Relaxed structures: AgCu4NiSn2

Biaxial strain was applied to AgCu4NiSn2 in the (010) plane. Positive strain is tensile. Indices refer to the conventional cell of the ordered crystal (Pm). The atoms and the rest of the lattice relaxed, so that the only stress is the imposed one.

AgCu4NiSn2 (Pm), relaxed in PBEsol (VASP):
{"group": "Pm", "cell": {"a": 4.81, "b": 4.329, "c": 5.495, "beta": 90.85}, "sites": [["Ag", "1a", 0.8368, 0, 0.7476], ["Cu", "1a", 0.3049, 0, 0.506], ["Cu", "1a", 0.8504, 0, 0.247], ["Cu", "1b", 0.1783, 0.5, 0.751], ["Cu", "1b", 0.6942, 0.5, 0.9983], ["Ni", "1b", 0.1517, 0.5, 0.2544], ["Sn", "1a", 0.3356, 0, 0.0216], ["Sn", "1b", 0.6483, 0.5, 0.4741]]}

AgCu4NiSn2 (Pm), -0.8% biaxial strain in the (010) plane, relaxed in r2SCAN (VASP):
{"group": "Pm", "cell": {"a": 4.792, "b": 4.39, "c": 5.496, "beta": 90.8}, "sites": [["Ag", "1a", 0.8361, 0, 0.7482], ["Cu", "1a", 0.3074, 0, 0.5058], ["Cu", "1a", 0.8478, 0, 0.2485], ["Cu", "1b", 0.1799, 0.5, 0.751], ["Cu", "1b", 0.691, 0.5, 0.9977], ["Ni", "1b", 0.1532, 0.5, 0.2523], ["Sn", "1a", 0.3332, 0, 0.0224], ["Sn", "1b", 0.6513, 0.5, 0.474]]}

AgCu4NiSn2 (Pm), -0.8% biaxial strain in the (010) plane, relaxed in PBEsol (VASP):
{"group": "Pm", "cell": {"a": 4.771, "b": 4.366, "c": 5.452, "beta": 90.85}, "sites": [["Ag", "1a", 0.8365, 0, 0.7481], ["Cu", "1a", 0.308, 0, 0.5064], ["Cu", "1a", 0.8492, 0, 0.2485], ["Cu", "1b", 0.1772, 0.5, 0.751], ["Cu", "1b", 0.6908, 0.5, 0.997], ["Ni", "1b", 0.1529, 0.5, 0.2525], ["Sn", "1a", 0.3349, 0, 0.0214], ["Sn", "1b", 0.6506, 0.5, 0.4751]]}

AgCu4NiSn2 (Pm), +0.8% biaxial strain in the (010) plane, relaxed in r2SCAN (VASP):
{"group": "Pm", "cell": {"a": 4.87, "b": 4.319, "c": 5.585, "beta": 90.8}, "sites": [["Ag", "1a", 0.8369, 0, 0.7473], ["Cu", "1a", 0.301, 0, 0.5051], ["Cu", "1a", 0.8509, 0, 0.2452], ["Cu", "1b", 0.1824, 0.5, 0.7512], ["Cu", "1b", 0.6974, 0.5, 0.0003], ["Ni", "1b", 0.1505, 0.5, 0.2564], ["Sn", "1a", 0.3346, 0, 0.023], ["Sn", "1b", 0.6464, 0.5, 0.4714]]}

AgCu4NiSn2 (Pm), +0.8% biaxial strain in the (010) plane, relaxed in PBEsol (VASP):
{"group": "Pm", "cell": {"a": 4.848, "b": 4.294, "c": 5.54, "beta": 90.85}, "sites": [["Ag", "1a", 0.837, 0, 0.7472], ["Cu", "1a", 0.3014, 0, 0.5058], ["Cu", "1a", 0.8515, 0, 0.2455], ["Cu", "1b", 0.1796, 0.5, 0.751], ["Cu", "1b", 0.6977, 0.5, 0.9996], ["Ni", "1b", 0.1506, 0.5, 0.2562], ["Sn", "1a", 0.3362, 0, 0.0219], ["Sn", "1b", 0.646, 0.5, 0.4729]]}

AgCu4NiSn2 (Pm), +1.6% biaxial strain in the (010) plane, relaxed in r2SCAN (VASP):
{"group": "Pm", "cell": {"a": 4.908, "b": 4.286, "c": 5.629, "beta": 90.8}, "sites": [["Ag", "1a", 0.8373, 0, 0.7471], ["Cu", "1a", 0.2977, 0, 0.5045], ["Cu", "1a", 0.8518, 0, 0.2442], ["Cu", "1b", 0.1844, 0.5, 0.7508], ["Cu", "1b", 0.7006, 0.5, 0.0017], ["Ni", "1b", 0.1492, 0.5, 0.258], ["Sn", "1a", 0.3349, 0, 0.0234], ["Sn", "1b", 0.6441, 0.5, 0.4702]]}

AgCu4NiSn2 (Pm), +1.6% biaxial strain in the (010) plane, relaxed in PBEsol (VASP):
{"group": "Pm", "cell": {"a": 4.886, "b": 4.261, "c": 5.584, "beta": 90.85}, "sites": [["Ag", "1a", 0.8371, 0, 0.7467], ["Cu", "1a", 0.2977, 0, 0.5055], ["Cu", "1a", 0.8527, 0, 0.2439], ["Cu", "1b", 0.1807, 0.5, 0.7511], ["Cu", "1b", 0.7014, 0.5, 0.001], ["Ni", "1b", 0.1498, 0.5, 0.2579], ["Sn", "1a", 0.3368, 0, 0.0222], ["Sn", "1b", 0.6438, 0.5, 0.4717]]}

AgCu4NiSn2 (Pm), +1.6% biaxial strain in the (010) plane, other dimensions held, relaxed in r2SCAN (VASP):
{"group": "Pm", "cell": {"a": 4.908, "b": 4.353, "c": 5.629, "beta": 90.8}, "sites": [["Ag", "1a", 0.8365, 0, 0.7472], ["Cu", "1a", 0.299, 0, 0.5046], ["Cu", "1a", 0.8515, 0, 0.2451], ["Cu", "1b", 0.1824, 0.5, 0.7509], ["Cu", "1b", 0.7006, 0.5, 0.001], ["Ni", "1b", 0.1502, 0.5, 0.2571], ["Sn", "1a", 0.3342, 0, 0.0233], ["Sn", "1b", 0.6455, 0.5, 0.4708]]}

AgCu4NiSn2 (Pm), +1.6% biaxial strain in the (010) plane, other dimensions held, relaxed in PBEsol (VASP):
{"group": "Pm", "cell": {"a": 4.886, "b": 4.329, "c": 5.584, "beta": 90.85}, "sites": [["Ag", "1a", 0.8364, 0, 0.7468], ["Cu", "1a", 0.2991, 0, 0.5057], ["Cu", "1a", 0.8523, 0, 0.2448], ["Cu", "1b", 0.1793, 0.5, 0.7511], ["Cu", "1b", 0.7014, 0.5, 0.0002], ["Ni", "1b", 0.1503, 0.5, 0.2571], ["Sn", "1a", 0.3361, 0, 0.0221], ["Sn", "1b", 0.645, 0.5, 0.4721]]}
